Relaxed structures: Ba2CaOsO6

In Ba2CaOsO6, one Ba atom in 8 was replaced by Rb, Sr or Cs. All runs used one cell of 40 atoms, in which the atoms and the lattice relaxed.

Rb substituting for Ba in Ba2CaOsO6 (Fm-3m), 1 in 8, spin-polarized, not the ground state, relaxed in PBEsol (VASP):
{"group": "P-43m", "cell": {"a": 8.322}, "sites": [["Ba", "1a", 0, 0, 0], ["Ba", "3c", 0, 0.5, 0.5], ["Ba", "3d", 0, 0, 0.5], ["Ca", "4e", 0.2529, 0.2529, 0.7471], ["O", "12i", 0.0171, 0.2479, 0.2479], ["O", "12i", 0.244, 0.244, 0.4772], ["Os", "4e", 0.2477, 0.2477, 0.2477], ["Rb", "1b", 0.5, 0.5, 0.5]]}

Sr substituting for Ba in Ba2CaOsO6 (Fm-3m), 1 in 8, spin-polarized, not the ground state, relaxed in PBEsol (VASP):
{"group": "P-43m", "cell": {"a": 8.307}, "sites": [["Ba", "1a", 0, 0, 0], ["Ba", "3c", 0, 0.5, 0.5], ["Ba", "3d", 0, 0, 0.5], ["Ca", "4e", 0.2499, 0.2499, 0.7501], ["O", "12i", 0.0196, 0.2509, 0.2509], ["O", "12i", 0.2522, 0.2522, 0.4822], ["Os", "4e", 0.2513, 0.2513, 0.2513], ["Sr", "1b", 0.5, 0.5, 0.5]]}

Cs substituting for Ba in Ba2CaOsO6 (Fm-3m), 1 in 8, spin-polarized, not the ground state, relaxed in PBEsol (VASP):
{"group": "P-43m", "cell": {"a": 8.337}, "sites": [["Ba", "1a", 0, 0, 0], ["Ba", "3c", 0, 0.5, 0.5], ["Ba", "3d", 0, 0, 0.5], ["Ca", "4e", 0.2533, 0.2533, 0.7467], ["Cs", "1b", 0.5, 0.5, 0.5], ["O", "12i", 0.0162, 0.247, 0.247], ["O", "12i", 0.242, 0.242, 0.4759], ["Os", "4e", 0.2462, 0.2462, 0.2462]]}
